InAl5As6 (C2)

The starting structure is that of AlAs (F-43m), with 1/6 of the Al replaced by In in one ordered arrangement.

Our DFT code relaxed the cell in r2SCAN, with our DFT code's soft PAW datasets, plane waves to 500 eV, Gaussian smearing of 0.02 eV. That geometry also served for the hybrid HSE06 (VASP). A copy was also relaxed with PBEsol (our DFT code).

Computing times, on virtual CPUs of a shared Intel Xeon server
Method | k-points | One run
r2SCAN (our DFT code) | 5×5×3 | 2.6 min on 1 CPU
r2SCAN (VASP) | 5×5×3 | not given
PBEsol (our DFT code) | 5×5×3 | 89 s on 1 CPU
r2SCAN+D4 (our DFT code) | 5×5×3 | 96 s on 1 CPU
HSEsol (VASP) | 3×3×2 | not given
HSE06 (VASP) | 3×3×2 | not given
One run is the wall time to compute the 12-atom cell from scratch, at fixed geometry with those k-points, plus any analysis of its bands, orbitals and charges, which differs between methods. Semilocal runs correct the energies, forces and stresses of HSEsol (VASP) and HSE06 (VASP) for a coarse k-mesh, and a single run's time leaves them out.

The HSE06 k-mesh is coarse, which can put its gap about 0.05 eV off.

data_InAl5As6
_symmetry_space_group_name_H-M 'C2'
_symmetry_Int_Tables_number 5
_cell_length_a 12.84
_cell_length_b 5.744
_cell_length_c 8.129
_cell_angle_alpha 90
_cell_angle_beta 108.41
_cell_angle_gamma 90
loop_
_atom_site_label
_atom_site_fract_x
_atom_site_fract_y
_atom_site_fract_z
Al1 0.3314 0.3329 0.162
Al2 0.1669 0.8336 0.3297
Al3 0 0.332 0
As1 0.1666 0.5804 0.0826
As2 0.3248 0.0999 0.4119
As3 0.0013 0.0699 0.7622
In1 0 0.3345 0.5

Property | Method and value
Band gap (eV) | r2SCAN gives 1.81, HSE06 gives 2.12, PBEsol gives 1.35
Formation energy (eV/atom) | r2SCAN gives −0.588, PBEsol gives −0.394
Volume per atom (Å³) | r2SCAN gives 23.70, PBEsol gives 23.62
Bulk modulus (GPa) | PBEsol gives 69

In r2SCAN the gap is nearly direct; the valence edge is mainly As p; the conduction edge is mainly Al p and As s.

At 0 K, PBEsol finds no imaginary vibration at the zone centre.